Relaxed structures: V2Ru

Films of V2Ru with (001) faces were cut to different thicknesses. Each has the bulk's composition, and bare surfaces. Indices refer to the conventional cell of the ordered crystal (Cmcm). On the cubic axes of the simpler crystal in which V and Ru aren't told apart, (001) is of the type {110}. The in-plane lattice was held at the bulk's, and all atoms relaxed.

V2Ru (Cmcm), relaxed in PBEsol (VASP):
{"group": "Cmcm", "cell": {"a": 2.944, "b": 12.564, "c": 4.208}, "sites": [["Ru", "4c", 0, 0.4177, 0.75], ["V", "4c", 0, 0.0869, 0.75], ["V", "4c", 0, 0.2505, 0.25]]}

The (001) surface of V2Ru (Cmcm), 4.2 Å film, relaxed in r2SCAN (VASP):
6
Lattice="6.5048 0.0003 0 -0.6761 2.8872 0 0 0 15.1036" pbc="T T F"
V 3.011 0.705 6.53
V 4.784 2.643 6.494
Ru 0.721 1.692 6.673
Ru 5.107 1.196 8.431
V 1.044 0.245 8.61
V 2.818 2.183 8.574

The (001) surface of V2Ru (Cmcm), 4.2 Å film, relaxed in PBEsol (VASP):
6
Lattice="6.4519 -0.0009 0 -0.6711 2.8662 0 0 0 15.1036" pbc="T T F"
V 2.992 0.7 6.541
V 4.74 2.622 6.488
Ru 0.71 1.678 6.679
Ru 5.071 1.187 8.425
V 1.041 0.244 8.616
V 2.789 2.165 8.562

The (001) surface of V2Ru (Cmcm), 6.3 Å film, relaxed in r2SCAN (VASP):
9
Lattice="6.5048 0.0003 0 -0.6761 2.8872 0 0 0 17.2072" pbc="T T F"
V 3.077 0.72 6.513
V 4.775 2.641 6.479
Ru 0.684 1.683 6.653
V 1.047 0.245 8.604
Ru 5.099 1.194 8.604
V 2.791 2.176 8.604
Ru 0.684 1.683 10.555
V 3.077 0.72 10.694
V 4.775 2.641 10.729

The (001) surface of V2Ru (Cmcm), 6.3 Å film, relaxed in PBEsol (VASP):
9
Lattice="6.4519 -0.0009 0 -0.6711 2.8662 0 0 0 17.2072" pbc="T T F"
V 3.055 0.715 6.531
V 4.737 2.621 6.492
Ru 0.675 1.67 6.652
V 1.043 0.244 8.604
Ru 5.057 1.184 8.604
V 2.76 2.158 8.604
Ru 0.675 1.67 10.555
V 3.055 0.715 10.676
V 4.737 2.621 10.715

The (001) surface of V2Ru (Cmcm), 8.4 Å film, relaxed in r2SCAN (VASP):
12
Lattice="6.5048 0.0003 0 -0.6761 2.8872 0 0 0 19.3108" pbc="T T F"
V 3.079 0.721 6.512
V 4.762 2.638 6.495
Ru 0.694 1.685 6.627
V 1.049 0.246 8.556
Ru 5.124 1.2 8.6
V 2.769 2.171 8.608
V 3.06 0.717 10.703
Ru 0.705 1.688 10.71
V 4.78 2.642 10.755
Ru 5.135 1.202 12.684
V 1.067 0.25 12.816
V 2.749 2.167 12.799

The (001) surface of V2Ru (Cmcm), 8.4 Å film, relaxed in PBEsol (VASP):
12
Lattice="6.4519 -0.0009 0 -0.6711 2.8662 0 0 0 19.3108" pbc="T T F"
V 3.055 0.715 6.534
V 4.723 2.618 6.515
Ru 0.687 1.673 6.636
V 1.046 0.245 8.57
Ru 5.081 1.19 8.6
V 2.739 2.153 8.613
V 3.042 0.712 10.698
Ru 0.699 1.675 10.711
V 4.735 2.62 10.741
Ru 5.094 1.193 12.675
V 1.057 0.248 12.796
V 2.726 2.15 12.777

The (001) surface of V2Ru (Cmcm), 10.5 Å film, relaxed in r2SCAN (VASP):
15
Lattice="6.5048 0.0003 0 -0.6761 2.8872 0 0 0 21.4145" pbc="T T F"
V 3.072 0.719 6.495
V 4.765 2.639 6.485
Ru 0.701 1.687 6.626
V 1.061 0.248 8.569
Ru 5.12 1.199 8.573
V 2.765 2.17 8.602
V 3.088 0.723 10.707
Ru 0.667 1.679 10.707
V 4.773 2.64 10.707
V 1.061 0.248 12.845
Ru 5.12 1.199 12.841
V 2.765 2.17 12.812
Ru 0.701 1.687 14.789
V 3.072 0.719 14.92
V 4.765 2.639 14.929

The (001) surface of V2Ru (Cmcm), 10.5 Å film, relaxed in PBEsol (VASP):
15
Lattice="6.4519 -0.0009 0 -0.6711 2.8662 0 0 0 21.4145" pbc="T T F"
V 3.048 0.714 6.524
V 4.726 2.618 6.505
Ru 0.689 1.673 6.64
V 1.058 0.248 8.589
Ru 5.079 1.189 8.583
V 2.737 2.153 8.613
V 3.068 0.718 10.707
Ru 0.664 1.667 10.707
V 4.731 2.619 10.707
V 1.058 0.248 12.826
Ru 5.079 1.189 12.832
V 2.737 2.153 12.802
Ru 0.689 1.673 14.774
V 3.048 0.714 14.891
V 4.726 2.618 14.91
